Pd3Au2AgIn2 (R3m)

The starting structure is that of Pd2AuIn (Fm-3m), with 1/4 of the Pd replaced by Ag in one ordered arrangement.

Our DFT code relaxed the cell in r2SCAN, with our DFT code's soft PAW datasets, plane waves to 500 eV, Gaussian smearing of 0.1 eV. That geometry also served for RPA@r2SCAN (VASP). A copy was also relaxed with the hybrid HSE06 (our DFT code) and PBEsol (our DFT code).

Computing times, on virtual CPUs of a shared AMD EPYC server
Method | k-points | One run
r2SCAN (our DFT code) | 11×11×11 | 4.8 min on 1 CPU
r2SCAN (VASP) | 11×11×11 | not given
PBEsol (our DFT code) | 11×11×11 | 2.7 min on 1 CPU
r2SCAN (our DFT code, second run) | 11×11×11 | 3.4 min on 2 CPUs
HISS (our DFT code) | 9×9×9 | 1.8 min on 16 CPUs
HSE06 (our DFT code) | 9×9×9 | 83 s on 16 CPUs
RPA@r2SCAN (VASP) | n/a | not given
One run is the wall time to compute the 8-atom cell from scratch, at fixed geometry with those k-points, plus any analysis of its bands, orbitals and charges, which differs between methods. The RPA's time for a cell covers about twenty starts of its program, on the primitive cell and several k-meshes, which count as one run.

A machine-learned potential finds that this structure, once disturbed, distorts and gains at least 26 meV per atom. The RPA's numerical error is about 5 meV per atom in a crystal with a clear gap and 15 in one without, or at times three times that, so it doesn't resolve smaller differences. HSE06 tends to make a metal's bands too wide and its moments too large, so a GGA is often nearer to measurement. The density of states is a broadened average over interpolated bands, and can be 20% or more from the value at the Fermi level itself.

The crystal is trigonal (R3m). Its primitive cell in fractional coordinates:
a, b, c = 4.583, 4.583, 7.962 Å; α, β, γ = 90°, 106.73°, 120°
Pd 0.2528 0.6264 0.8792
Pd 0.747 0.8735 0.6206
Pd 0.7522 0.3761 0.1283
Ag 0.2474 0.1237 0.3711
In 0.9928 0.9964 0.9892
In 0.0078 0.5039 0.5117
Au 0.5009 0.2505 0.7514
Au 0.499 0.7495 0.2486

Formation energy (eV/atom): r2SCAN gives −0.353, HSE06 gives −0.443, PBEsol gives −0.331, RPA@r2SCAN gives −0.351
Volume per atom (Å³): r2SCAN gives 17.07, HSE06 gives 17.16, PBEsol gives 16.66
Density of states at E_F (states/eV per atom): r2SCAN gives 0.34, HSE06 gives 0.30, PBEsol gives 0.35

It has no band gap in r2SCAN. It has none in HISS or HSE06 either.

At 0 K, the machine-learned potential SevenNet-0 finds almost no stiffness against one strain.